Relaxed structures: TiAl

The amount of Ru in TiAl was varied, by putting it in place of one Ti atom in cells of 32, 16 and 8 atoms. In each cell the atoms and the lattice relaxed.

Ru substituting for Ti in TiAl (P4/mmm), 6.25% Ru, relaxed in r2SCAN (our DFT code):
{"group": "I4/mmm", "cell": {"a": 11.192, "c": 8.106}, "sites": [["Al", "16k", 0.1249, 0.3751, 0.25], ["Al", "16m", 0.1231, 0.1231, 0.2477], ["Ru", "2a", 0, 0, 0], ["Ti", "2b", 0, 0, 0.5], ["Ti", "4c", 0, 0.5, 0], ["Ti", "8h", 0.2499, 0.2499, 0.5], ["Ti", "8i", 0, 0.2465, 0], ["Ti", "8j", 0, 0.2461, 0.5]]}

Ru substituting for Ti in TiAl (P4/mmm), 6.25% Ru, relaxed in PBEsol (our DFT code):
{"group": "I4/mmm", "cell": {"a": 11.123, "c": 8.07}, "sites": [["Al", "16k", 0.125, 0.375, 0.25], ["Al", "16m", 0.1232, 0.1232, 0.2473], ["Ru", "2a", 0, 0, 0], ["Ti", "2b", 0, 0, 0.5], ["Ti", "4c", 0, 0.5, 0], ["Ti", "8h", 0.2498, 0.2498, 0.5], ["Ti", "8i", 0, 0.2466, 0], ["Ti", "8j", 0, 0.2458, 0.5]]}

Ru substituting for Ti in TiAl (P4/mmm), 6.25% Ru, relaxed in HSE06 (our DFT code):
{"group": "I4/mmm", "cell": {"a": 11.186, "c": 8.095}, "sites": [["Al", "16k", 0.1249, 0.3751, 0.25], ["Al", "16m", 0.123, 0.123, 0.2483], ["Ru", "2a", 0, 0, 0], ["Ti", "2b", 0, 0, 0.5], ["Ti", "4c", 0, 0.5, 0], ["Ti", "8h", 0.25, 0.25, 0], ["Ti", "8i", 0, 0.2464, 0], ["Ti", "8j", 0, 0.2458, 0.5]]}

Ru substituting for Ti in TiAl (P4/mmm), 12.5% Ru, relaxed in r2SCAN (our DFT code):
{"group": "I4/mmm", "cell": {"a": 7.901, "c": 8.04}, "sites": [["Al", "16n", 0, 0.247, 0.2504], ["Ru", "2a", 0, 0, 0], ["Ti", "2b", 0, 0, 0.5], ["Ti", "4c", 0, 0.5, 0], ["Ti", "8h", 0.2478, 0.2478, 0]]}

Ru substituting for Ti in TiAl (P4/mmm), 12.5% Ru, relaxed in PBEsol (our DFT code):
{"group": "I4/mmm", "cell": {"a": 7.855, "c": 8.003}, "sites": [["Al", "16n", 0, 0.247, 0.2499], ["Ru", "2a", 0, 0, 0], ["Ti", "2b", 0, 0, 0.5], ["Ti", "4c", 0, 0.5, 0], ["Ti", "8h", 0.248, 0.248, 0]]}

Ru substituting for Ti in TiAl (P4/mmm), 12.5% Ru, relaxed in HSE06 (our DFT code):
{"group": "I4/mmm", "cell": {"a": 7.886, "c": 8.044}, "sites": [["Al", "16n", 0, 0.2469, 0.2515], ["Ru", "2a", 0, 0, 0], ["Ti", "2b", 0, 0, 0.5], ["Ti", "4c", 0, 0.5, 0], ["Ti", "8h", 0.2475, 0.2475, 0]]}

Ru substituting for Ti in TiAl (P4/mmm), 25% Ru, relaxed in r2SCAN (our DFT code):
{"group": "I4/mmm", "cell": {"a": 5.466, "c": 8.209}, "sites": [["Al", "8f", 0.25, 0.25, 0.25], ["Ru", "2a", 0, 0, 0], ["Ti", "2b", 0, 0, 0.5], ["Ti", "4c", 0, 0.5, 0]]}

Ru substituting for Ti in TiAl (P4/mmm), 25% Ru, relaxed in PBEsol (our DFT code):
{"group": "I4/mmm", "cell": {"a": 5.428, "c": 8.203}, "sites": [["Al", "8f", 0.25, 0.25, 0.25], ["Ru", "2a", 0, 0, 0], ["Ti", "2b", 0, 0, 0.5], ["Ti", "4c", 0, 0.5, 0]]}

Ru substituting for Ti in TiAl (P4/mmm), 25% Ru, relaxed in LDA (VASP):
{"group": "I4/mmm", "cell": {"a": 5.372, "c": 8.17}, "sites": [["Al", "8f", 0.25, 0.25, 0.25], ["Ru", "2a", 0, 0, 0], ["Ti", "2b", 0, 0, 0.5], ["Ti", "4c", 0, 0.5, 0]]}

Ru substituting for Ti in TiAl (P4/mmm), 25% Ru, relaxed in HSE06 (our DFT code):
{"group": "I4/mmm", "cell": {"a": 5.474, "c": 8.154}, "sites": [["Al", "8f", 0.25, 0.25, 0.25], ["Ru", "2a", 0, 0, 0], ["Ti", "2b", 0, 0, 0.5], ["Ti", "4c", 0, 0.5, 0]]}
